Relaxed structures: SnGeS2

Sheets with different numbers of (001) layers were taken from layered SnGeS2, stacked as in the bulk. Indices refer to the conventional cell of the ordered crystal (Pmc21). Each sheet stands free in vacuum, and its atoms and in-plane lattice relaxed.

SnGeS2 (Pmc21), relaxed in LDA (CP2K):
{"group": "Pmc2_1", "cell": {"a": 3.766, "b": 4.253, "c": 10.551}, "sites": [["Ge", "2a", 0, 0.1177, 0.6228], ["S", "2a", 0, 0.2151, 0.845], ["S", "2b", 0.5, 0.246, 0.1402], ["Sn", "2b", 0.5, 0.3762, 0.392]]}

A sheet of SnGeS2 (Pmc21), 1 layer, relaxed in rev-vdW-DF2 (VASP):
4
Lattice="3.8574 0 0 0 4.291 0 0 0 15.8498" pbc="T T F"
Ge 0 0.507 6.502
S 1.929 3.187 6.74
S 0 0.937 8.867
Sn 1.929 2.753 9.297

A sheet of SnGeS2 (Pmc21), 1 layer, relaxed in LDA (CP2K):
4
Lattice="3.7998 0 0 0 4.1449 0 0 0 15.8498" pbc="T T F"
Ge 0 0.512 6.528
S 1.9 3.052 6.75
S 0 0.887 8.856
Sn 1.9 2.681 9.273

A sheet of SnGeS2 (Pmc21), 2 layers, relaxed in rev-vdW-DF2 (VASP):
8
Lattice="3.8507 0 0 0 4.3166 0 0 0 21.3092" pbc="T T F"
Ge 0 0.56 6.537
S 1.925 3.267 6.711
S 0 0.985 8.93
Sn 1.925 2.799 9.295
Ge 0 3.781 11.925
S 1.925 1.054 12.181
S 0 3.312 14.319
Sn 1.925 1.509 14.751

A sheet of SnGeS2 (Pmc21), 2 layers, relaxed in LDA (CP2K):
8
Lattice="3.7788 0 0 0 4.2118 0 0 0 21.3092" pbc="T T F"
Ge 0 0.566 6.669
S 1.889 3.183 6.817
S 0 0.956 9.026
Sn 1.889 2.73 9.37
Ge 0 3.684 11.836
S 1.889 1.031 12.101
S 0 3.233 14.198
Sn 1.889 1.464 14.632

A sheet of SnGeS2 (Pmc21), 3 layers, relaxed in rev-vdW-DF2 (VASP):
12
Lattice="3.8474 0 0 0 4.3214 0 0 0 26.7686" pbc="T T F"
Ge 0 0.536 6.534
S 1.924 3.246 6.708
S 0 0.962 8.927
Sn 1.924 2.777 9.292
Ge 0 3.787 11.939
S 1.924 1.049 12.167
S 0 3.322 14.362
Sn 1.924 1.528 14.764
Ge 0 0.511 17.391
S 1.924 3.24 17.644
S 0 0.98 19.788
Sn 1.924 2.784 20.216

A sheet of SnGeS2 (Pmc21), 3 layers, relaxed in LDA (CP2K):
12
Lattice="3.7726 0 0 0 4.2318 0 0 0 26.7686" pbc="T T F"
Ge 0 0.533 6.774
S 1.886 3.17 6.925
S 0 0.932 9.132
Sn 1.886 2.705 9.479
Ge 0 3.712 11.945
S 1.886 1.026 12.187
S 0 3.257 14.343
Sn 1.886 1.514 14.752
Ge 0 0.504 17.192
S 1.886 3.173 17.454
S 0 0.957 19.559
Sn 1.886 2.726 19.987

A sheet of SnGeS2 (Pmc21), 4 layers, relaxed in rev-vdW-DF2 (VASP):
16
Lattice="3.8453 0 0 0 4.3278 0 0 0 32.2279" pbc="T T F"
Ge 0 0.562 6.537
S 1.923 3.279 6.712
S 0 0.99 8.93
Sn 1.923 2.804 9.296
Ge 0 3.818 11.938
S 1.923 1.073 12.167
S 0 3.348 14.361
Sn 1.923 1.554 14.765
Ge 0 0.509 17.397
S 1.923 3.252 17.625
S 0 0.975 19.821
Sn 1.923 2.77 20.224
Ge 0 3.792 22.85
S 1.923 1.058 23.103
S 0 3.321 25.247
Sn 1.923 1.517 25.675

A sheet of SnGeS2 (Pmc21), 4 layers, relaxed in LDA (CP2K):
16
Lattice="3.771 0 0 0 4.2392 0 0 0 32.2279" pbc="T T F"
Ge 0 0.562 6.88
S 1.885 3.207 7.031
S 0 0.963 9.238
Sn 1.885 2.737 9.584
Ge 0 3.754 12.047
S 1.885 1.06 12.291
S 0 3.294 14.446
Sn 1.885 1.551 14.858
Ge 0 0.494 17.298
S 1.885 3.184 17.543
S 0 0.946 19.7
Sn 1.885 2.689 20.111
Ge 0 3.707 22.551
S 1.885 1.032 22.81
S 0 3.252 24.918
Sn 1.885 1.482 25.343
